Relaxed structures: W4SSe6Te

In W4SSe6Te, one Te atom in 4 was replaced by Br or I. All runs used one cell of 48 atoms, in which the atoms and the lattice relaxed.

W4SSe6Te (P3m1), relaxed in r2SCAN+D3(BJ) (VASP):
{"group": "P3m1", "cell": {"a": 3.309, "c": 26.27}, "sites": [["S", "1c", "2/3", "1/3", 0.934], ["Se", "1a", 0, 0, 0.0527], ["Se", "1a", 0, 0, 0.5643], ["Se", "1a", 0, 0, 0.6908], ["Se", "1c", "2/3", "1/3", 0.3158], ["Se", "1c", "2/3", "1/3", 0.4423], ["Se", "1c", "2/3", "1/3", 0.8131], ["Te", "1a", 0, 0, 0.188], ["W", "1a", 0, 0, 0.3791], ["W", "1a", 0, 0, 0.8768], ["W", "1c", "2/3", "1/3", 0.1156], ["W", "1c", "2/3", "1/3", 0.6276]]}

W4SSe6Te (P3m1), relaxed in rev-vdW-DF2 (VASP):
{"group": "P3m1", "cell": {"a": 3.313, "c": 26.289}, "sites": [["S", "1c", "2/3", "1/3", 0.0655], ["Se", "1b", "1/3", "2/3", 0.3084], ["Se", "1b", "1/3", "2/3", 0.4365], ["Se", "1b", "1/3", "2/3", 0.9479], ["Se", "1c", "2/3", "1/3", 0.1876], ["Se", "1c", "2/3", "1/3", 0.5571], ["Se", "1c", "2/3", "1/3", 0.6852], ["Te", "1b", "1/3", "2/3", 0.811], ["W", "1b", "1/3", "2/3", 0.1232], ["W", "1b", "1/3", "2/3", 0.6211], ["W", "1c", "2/3", "1/3", 0.3724], ["W", "1c", "2/3", "1/3", 0.8842]]}

Br substituting for Te in W4SSe6Te (P3m1), 1 in 4, relaxed in r2SCAN+D3(BJ) (VASP):
{"group": "P3m1", "cell": {"a": 6.596, "c": 26.327}, "sites": [["Br", "1a", 0, 0, 0.1934], ["S", "1b", "1/3", "2/3", 0.9337], ["S", "3d", 0.3338, 0.1669, 0.9334], ["Se", "1a", 0, 0, 0.0454], ["Se", "1a", 0, 0, 0.564], ["Se", "1a", 0, 0, 0.6906], ["Se", "1b", "1/3", "2/3", 0.3156], ["Se", "1b", "1/3", "2/3", 0.4423], ["Se", "1b", "1/3", "2/3", 0.8126], ["Se", "3d", 0, 0.5, 0.564], ["Se", "3d", 0.3332, 0.1666, 0.8126], ["Se", "3d", 0.3333, 0.1667, 0.3157], ["Se", "3d", 0.3334, 0.1667, 0.4423], ["Se", "3d", 0.5, 0, 0.6906], ["Se", "3d", 0.5045, 0.009, 0.056], ["Te", "3d", 0.5015, 0.0031, 0.1875], ["W", "1a", 0, 0, 0.379], ["W", "1a", 0, 0, 0.8763], ["W", "1b", "1/3", "2/3", 0.1161], ["W", "1b", "1/3", "2/3", 0.6273], ["W", "3d", 0.0001, 0.5, 0.8763], ["W", "3d", 0.0002, 0.5001, 0.379], ["W", "3d", 0.2968, 0.1484, 0.1164], ["W", "3d", 0.3333, 0.1667, 0.6273]]}

Br substituting for Te in W4SSe6Te (P3m1), 1 in 4, relaxed in rev-vdW-DF2 (VASP):
{"group": "P3m1", "cell": {"a": 6.602, "c": 26.354}, "sites": [["Br", "1a", 0, 0, 0.1934], ["S", "1b", "1/3", "2/3", 0.9342], ["S", "3d", 0.3338, 0.1669, 0.934], ["Se", "1a", 0, 0, 0.045], ["Se", "1a", 0, 0, 0.5633], ["Se", "1a", 0, 0, 0.6914], ["Se", "1b", "1/3", "2/3", 0.3147], ["Se", "1b", "1/3", "2/3", 0.443], ["Se", "1b", "1/3", "2/3", 0.8119], ["Se", "3d", 0.3333, 0.1666, 0.8119], ["Se", "3d", 0.3333, 0.1666, 0.3149], ["Se", "3d", 0.3334, 0.1667, 0.443], ["Se", "3d", 0.5, 0, 0.5633], ["Se", "3d", 0.5, 0, 0.6914], ["Se", "3d", 0.5043, 0.0086, 0.0553], ["Te", "3d", 0.5014, 0.0028, 0.1885], ["W", "1a", 0, 0, 0.379], ["W", "1a", 0, 0, 0.8764], ["W", "1b", "1/3", "2/3", 0.1162], ["W", "1b", "1/3", "2/3", 0.6273], ["W", "3d", 0.0001, 0.5, 0.8763], ["W", "3d", 0.0003, 0.5001, 0.3789], ["W", "3d", 0.2983, 0.1492, 0.1166], ["W", "3d", 0.3333, 0.1666, 0.6273]]}

I substituting for Te in W4SSe6Te (P3m1), 1 in 4, relaxed in r2SCAN+D3(BJ) (VASP):
{"group": "P3m1", "cell": {"a": 6.611, "c": 26.257}, "sites": [["I", "1a", 0, 0, 0.192], ["S", "1b", "1/3", "2/3", 0.934], ["S", "3d", 0.3333, 0.1667, 0.934], ["Se", "1a", 0, 0, 0.052], ["Se", "1a", 0, 0, 0.564], ["Se", "1a", 0, 0, 0.6908], ["Se", "1b", "1/3", "2/3", 0.3154], ["Se", "1b", "1/3", "2/3", 0.4423], ["Se", "1b", "1/3", "2/3", 0.8129], ["Se", "3d", 0, 0.5, 0.6908], ["Se", "3d", 0.3333, 0.1667, 0.8129], ["Se", "3d", 0.3334, 0.1667, 0.4423], ["Se", "3d", 0.3334, 0.1667, 0.3155], ["Se", "3d", 0.5, 0, 0.5641], ["Se", "3d", 0.5013, 0.0025, 0.0528], ["Te", "3d", 0.0004, 0.5002, 0.1885], ["W", "1a", 0, 0, 0.3789], ["W", "1a", 0, 0, 0.8767], ["W", "1b", "1/3", "2/3", 0.1157], ["W", "1b", "1/3", "2/3", 0.6274], ["W", "3d", 0, 0.5, 0.8767], ["W", "3d", 0.0003, 0.5002, 0.3789], ["W", "3d", 0.3307, 0.1654, 0.1155], ["W", "3d", 0.3333, 0.1667, 0.6274]]}

I substituting for Te in W4SSe6Te (P3m1), 1 in 4, relaxed in rev-vdW-DF2 (VASP):
{"group": "P3m1", "cell": {"a": 6.617, "c": 26.277}, "sites": [["I", "1a", 0, 0, 0.1923], ["S", "1b", "1/3", "2/3", 0.9346], ["S", "3d", 0.3334, 0.1667, 0.9345], ["Se", "1a", 0, 0, 0.0514], ["Se", "1a", 0, 0, 0.5633], ["Se", "1a", 0, 0, 0.6916], ["Se", "1b", "1/3", "2/3", 0.3144], ["Se", "1b", "1/3", "2/3", 0.443], ["Se", "1b", "1/3", "2/3", 0.8122], ["Se", "3d", 0, 0.5, 0.6916], ["Se", "3d", 0.3333, 0.1667, 0.8122], ["Se", "3d", 0.3333, 0.1667, 0.3146], ["Se", "3d", 0.3334, 0.1667, 0.4429], ["Se", "3d", 0.5, 0, 0.5633], ["Se", "3d", 0.5011, 0.0021, 0.0521], ["Te", "3d", 0.0004, 0.5002, 0.1897], ["W", "1a", 0, 0, 0.3787], ["W", "1a", 0, 0, 0.8768], ["W", "1b", "1/3", "2/3", 0.1159], ["W", "1b", "1/3", "2/3", 0.6274], ["W", "3d", 0, 0.5, 0.8768], ["W", "3d", 0.0004, 0.5002, 0.3787], ["W", "3d", 0.3314, 0.1657, 0.1157], ["W", "3d", 0.3333, 0.1666, 0.6274]]}
